Mo3Ge2Si4 (I4/mmm)

The starting structure is that of MoSi2 (I4/mmm), with 1/3 of the Si replaced by Ge in one ordered arrangement.

The geometry is from PBEsol (VASP, 500 eV cutoff) under symmetry constraints. Values from the machine-learned potential PET-OMat-S follow a separate relaxation.

Computing times, on virtual CPUs of a shared server
Method | k-points | One run
PBEsol (VASP) | 10×10×10 | 2.2 min on 4 CPUs
LAK (VASP) | 10×10×10 | 2.7 min on 8 CPUs
PET-OMat-S | n/a | under 1 s on 1 CPU
One run is the wall time to compute the 9-atom cell from scratch, at fixed geometry with those k-points, plus any analysis of its bands, orbitals and charges, which differs between methods.

The density of states is a broadened average over interpolated bands, and can be 20% or more from the value at the Fermi level itself.

Method | Formation energy (eV/atom) | Volume per atom (Å³) | Bulk modulus (GPa) | Density of states at E_F (states/eV per atom)
PBEsol | −0.464 | 13.80 | n/a | 0.12
PET-OMat-S | −0.342 | 14.14 | 185 | n/a

It has no band gap in PBEsol, and the states at the Fermi level are mainly Mo d.

At 0 K, PET-OMat-S finds no imaginary vibration in a supercell of 36 atoms.

data_Mo3Ge2Si4
_symmetry_space_group_name_H-M 'I4/mmm'
_symmetry_Int_Tables_number 139
_cell_length_a 3.228
_cell_length_b 3.228
_cell_length_c 23.84
_cell_angle_alpha 90
_cell_angle_beta 90
_cell_angle_gamma 90
loop_
_atom_site_label
_atom_site_fract_x
_atom_site_fract_y
_atom_site_fract_z
Si1 0 0 0.3852
Si2 0 0 0.2777
Ge1 0 0 0.0562
Mo1 0 0 0.1685
Mo2 0 0 0.5